Relaxed structures: Ti2Mo2CN

Films of Ti2Mo2CN with (010) faces were cut to different thicknesses. Each has the bulk's composition, and bare surfaces. Indices refer to the conventional cell of the ordered crystal (Imm2). On the tetragonal axes of the simpler crystal in which Ti and Mo aren't told apart, (010) is of the type {100}. The in-plane lattice was held at the bulk's, and all atoms relaxed.

Ti2Mo2CN (Imm2), relaxed in PBEsol (VASP):
{"group": "Imm2", "cell": {"a": 4.167, "b": 4.218, "c": 8.434}, "sites": [["C", "2a", 0, 0, 0.0025], ["Mo", "2a", 0, 0, 0.2433], ["Mo", "2b", 0, 0.5, 0.4872], ["N", "2b", 0, 0.5, 0.2474], ["Ti", "2a", 0, 0, 0.7594], ["Ti", "2b", 0, 0.5, 0.0101]]}

The (010) surface of Ti2Mo2CN (Imm2), 4.2 Å film, relaxed in r2SCAN (VASP):
12
Lattice="8.5024 0 0 0 4.1776 0 0 0 15.1089" pbc="T T F"
N 6.41 0 6.16
C 4.215 2.089 6.156
Ti 6.241 2.089 6.463
Mo 4.34 0 6.57
Ti 8.373 0 6.709
Mo 2.306 2.089 6.813
Mo 6.557 0 8.296
Ti 4.122 2.089 8.4
Mo 0.088 2.089 8.539
Ti 1.99 0 8.646
N 2.159 2.089 8.949
C 8.466 0 8.953

The (010) surface of Ti2Mo2CN (Imm2), 4.2 Å film, relaxed in PBEsol (VASP):
12
Lattice="8.4337 0 0 0 4.1674 0 0 0 15.1089" pbc="T T F"
N 6.353 0 6.196
C 4.177 2.084 6.173
Ti 6.198 2.084 6.477
Mo 4.308 0 6.567
Ti 8.321 0 6.714
Mo 2.27 2.084 6.809
Mo 6.487 0 8.3
Ti 4.104 2.084 8.395
Mo 0.091 2.084 8.542
Ti 1.981 0 8.632
C 8.394 0 8.936
N 2.136 2.084 8.913

The (010) surface of Ti2Mo2CN (Imm2), 6.3 Å film, relaxed in r2SCAN (VASP):
18
Lattice="8.5024 0 0 0 4.1776 0 0 0 17.2179" pbc="T T F"
C 4.254 2.089 6.296
N 6.453 0 6.368
Ti 8.409 0 6.575
Ti 6.28 2.089 6.646
Mo 4.379 0 6.683
Mo 2.299 2.089 6.654
Ti 2.019 0 8.609
Mo 6.35 0 8.609
C 8.435 0 8.609
N 2.064 2.089 8.609
Ti 4.172 2.089 8.609
Mo 8.465 2.089 8.609
Mo 4.379 0 10.535
Ti 8.409 0 10.643
Mo 2.299 2.089 10.564
Ti 6.28 2.089 10.572
N 6.453 0 10.85
C 4.254 2.089 10.922

The (010) surface of Ti2Mo2CN (Imm2), 6.3 Å film, relaxed in PBEsol (VASP):
18
Lattice="8.4337 0 0 0 4.1674 0 0 0 17.2179" pbc="T T F"
C 4.213 2.084 6.326
N 6.388 0 6.402
Ti 8.347 0 6.586
Mo 4.342 0 6.691
Mo 2.26 2.084 6.663
Ti 6.234 2.084 6.661
Ti 2.007 0 8.609
Mo 6.313 0 8.609
C 8.372 0 8.609
N 2.06 2.084 8.609
Ti 4.145 2.084 8.609
Mo 8.413 2.084 8.609
Mo 4.342 0 10.527
Ti 8.347 0 10.632
Mo 2.26 2.084 10.555
Ti 6.234 2.084 10.557
N 6.388 0 10.816
C 4.213 2.084 10.892

The (010) surface of Ti2Mo2CN (Imm2), 8.4 Å film, relaxed in r2SCAN (VASP):
24
Lattice="8.5024 0 0 0 4.1776 0 0 0 19.3268" pbc="T T F"
N 6.488 0 6.348
C 4.276 2.089 6.28
Ti 8.446 0 6.576
Ti 6.3 2.089 6.574
Mo 4.415 0 6.692
Mo 2.323 2.089 6.696
Mo 6.358 0 8.598
C 8.44 0 8.614
N 2.065 2.089 8.649
Ti 4.171 2.089 8.591
Mo 8.472 2.089 8.628
Ti 2.013 0 8.685
Ti 6.264 2.089 10.642
Mo 4.221 0 10.699
N 6.317 0 10.678
Ti 8.423 0 10.736
Mo 2.107 2.089 10.728
C 4.188 2.089 10.712
Mo 6.574 0 12.631
Mo 0.164 2.089 12.635
Ti 2.049 0 12.753
Ti 4.194 2.089 12.751
C 0.024 0 13.047
N 2.237 2.089 12.979

The (010) surface of Ti2Mo2CN (Imm2), 8.4 Å film, relaxed in PBEsol (VASP):
24
Lattice="8.4337 0 0 0 4.1674 0 0 0 19.3268" pbc="T T F"
C 4.227 2.084 6.32
N 6.414 0 6.404
Ti 8.375 0 6.607
Ti 6.252 2.084 6.621
Mo 4.365 0 6.708
Mo 2.272 2.084 6.693
Mo 6.327 0 8.616
C 8.382 0 8.632
N 2.062 2.084 8.643
Ti 4.144 2.084 8.598
Ti 2.007 0 8.673
Mo 8.426 2.084 8.651
Mo 4.209 0 10.676
N 6.279 0 10.684
Ti 8.361 0 10.729
Mo 2.11 2.084 10.711
C 4.165 2.084 10.694
Ti 6.224 2.084 10.654
Mo 6.489 0 12.634
Mo 0.148 2.084 12.619
Ti 2.035 0 12.706
Ti 4.158 2.084 12.72
N 2.197 2.084 12.923
C 0.01 0 13.006
